Relaxed structures: HfSn3S6Se2

In HfSn3S6Se2, every Sn atom was replaced by Zr or W. Each began in the structure of HfSn3S6Se2, and the atoms and the lattice relaxed within its symmetry.

HfSn3S6Se2 (P3m1), relaxed in r2SCAN+rVV10 (VASP):
{"group": "P3m1", "cell": {"a": 3.694, "c": 24.148}, "sites": [["Hf", "1a", 0, 0, 0.5634], ["S", "1a", 0, 0, 0.3778], ["S", "1a", 0, 0, 0.8671], ["S", "1b", "1/3", "2/3", 0.2573], ["S", "1b", "1/3", "2/3", 0.5053], ["S", "1b", "1/3", "2/3", 0.7466], ["S", "1c", "2/3", "1/3", 0.6215], ["Se", "1b", "1/3", "2/3", 0.995], ["Se", "1c", "2/3", "1/3", 0.1292], ["Sn", "1a", 0, 0, 0.0621], ["Sn", "1c", "2/3", "1/3", 0.3176], ["Sn", "1c", "2/3", "1/3", 0.8068]]}

HfZr3S6Se2 (P3m1), relaxed in rev-vdW-DF2 (VASP):
{"group": "P3m1", "cell": {"a": 3.672, "c": 23.927}, "sites": [["Hf", "1a", 0, 0, 0.5623], ["S", "1a", 0, 0, 0.3781], ["S", "1a", 0, 0, 0.8683], ["S", "1b", "1/3", "2/3", 0.2567], ["S", "1b", "1/3", "2/3", 0.5026], ["S", "1b", "1/3", "2/3", 0.7469], ["S", "1c", "2/3", "1/3", 0.6218], ["Se", "1b", "1/3", "2/3", 0.9943], ["Se", "1c", "2/3", "1/3", 0.1311], ["Zr", "1a", 0, 0, 0.0628], ["Zr", "1c", "2/3", "1/3", 0.3175], ["Zr", "1c", "2/3", "1/3", 0.8076]]}
